Crystal record: CdHgMg3Se5 (Imm2)

CdHgMg3Se5 was derived from CdHgZn3Se5 (Imm2; itself made from CdZn4Se5 by substitution) by replacing Zn by Mg.

The geometry is from PBE (420 eV cutoff) under symmetry constraints. Values from the machine-learned potential PET-MAD-S 1.6 follow a separate relaxation.

Computing times, on virtual CPUs of a shared Intel Xeon (Granite Rapids) server
Method | k-points | One run
PBE | 7×7×7 | 4.2 min on 2 CPUs
PET-MAD-S 1.6 | n/a | under 1 s on 1 CPU
One run is the wall time to compute the 10-atom cell from scratch, at fixed geometry with those k-points, plus any analysis of its bands, orbitals and charges, which differs between methods.

Spin-orbit coupling is left out of the properties listed below, though the crystal holds Hg.

The crystal is orthorhombic, Imm2 (No. 44), with a = 4.321 Å, b = 4.321 Å, c = 30.193 Å. Its sites are Mg 2a (0, 0, 0.9005), 2a (0, 0, 0.6980), 2a (0, 0, 0.1013); Se 2b (1/2, 0, 0.2457), 2b (0, 1/2, 0.1496), 2b (1/2, 0, 0.0534), 2b (1/2, 0, 0.4485), 2b (0, 1/2, 0.3528); Cd 2a (0, 0, 0.5010); Hg 2a (0, 0, 0.2992). Mg has 4 Se at 2.60 to 2.61 Å; Cd has 4 Se at 2.68 Å; Hg has 4 Se at 2.70 Å.

At 0 K, PET-MAD-S 1.6 finds no imaginary vibration at the zone centre.

Property | Method and value
Band gap (eV) | PBE gives 1.12
Formation energy (eV/atom) | PBE gives −0.914, PET-MAD-S 1.6 gives −1.081
Volume per atom (Å³) | PBE gives 28.18, PET-MAD-S 1.6 gives 27.49
Bulk modulus (GPa) | PET-MAD-S 1.6 gives 47
Harmonic-mean electron mass (m_e) | PBE gives 0.131
Harmonic-mean hole mass (m_e) | PBE gives 0.37

In PBE the gap is direct; the valence edge is mainly Se p.